Relaxed structures: LaLuAl2O6

In LaLuAl2O6, every Lu atom was replaced by Sc, Ti, Y or Bi. Each began in the structure of LaLuAl2O6, and the atoms and the lattice relaxed within its symmetry.

LaLuAl2O6 (P-3m1), unstable to distortion according to a learned potential, relaxed in PBE (VASP):
{"group": "P-3m1", "cell": {"a": 3.574, "c": 11.464}, "sites": [["Al", "2d", "1/3", "2/3", 0.2601], ["La", "1a", 0, 0, 0], ["Lu", "1b", 0, 0, 0.5], ["O", "2c", 0, 0, 0.2607], ["O", "2d", "1/3", "2/3", 0.102], ["O", "2d", "1/3", "2/3", 0.4163]]}

LaBiAl2O6 (P-3m1), held on the lattice of LaLuAl2O6, relaxed in PBE (VASP):
{"group": "P-3m1", "cell": {"a": 3.574, "c": 11.464}, "sites": [["Al", "2d", "1/3", "2/3", 0.2499], ["Bi", "1b", 0, 0, 0.5], ["La", "1a", 0, 0, 0], ["O", "2c", 0, 0, 0.2492], ["O", "2d", "1/3", "2/3", 0.096], ["O", "2d", "1/3", "2/3", 0.4043]]}
